Relaxed structures: PbSn

The crystal structure of PbSn was changed from I-4m2 to CsCl type or CuPt type. The composition was held, and the atoms and the lattice relaxed within each structure's symmetry.

PbSn (I-4m2), unstable to distortion according to a learned potential, relaxed in PBE (VASP):
{"group": "I-4m2", "cell": {"a": 6.117, "c": 3.306}, "sites": [["Pb", "2a", 0, 0, 0], ["Sn", "2c", 0, 0.5, 0.25]]}

PbSn (Pm-3m), unstable to distortion according to a learned potential, relaxed in PBE (VASP):
{"group": "Pm-3m", "cell": {"a": 3.918}, "sites": [["Pb", "1b", 0.5, 0.5, 0.5], ["Sn", "1a", 0, 0, 0]]}

PbSn (R-3m), relaxed in PBE (VASP):
{"group": "R-3m", "cell": {"a": 3.473, "c": 17.301}, "sites": [["Pb", "3b", 0, 0, 0.5], ["Sn", "3a", 0, 0, 0]]}
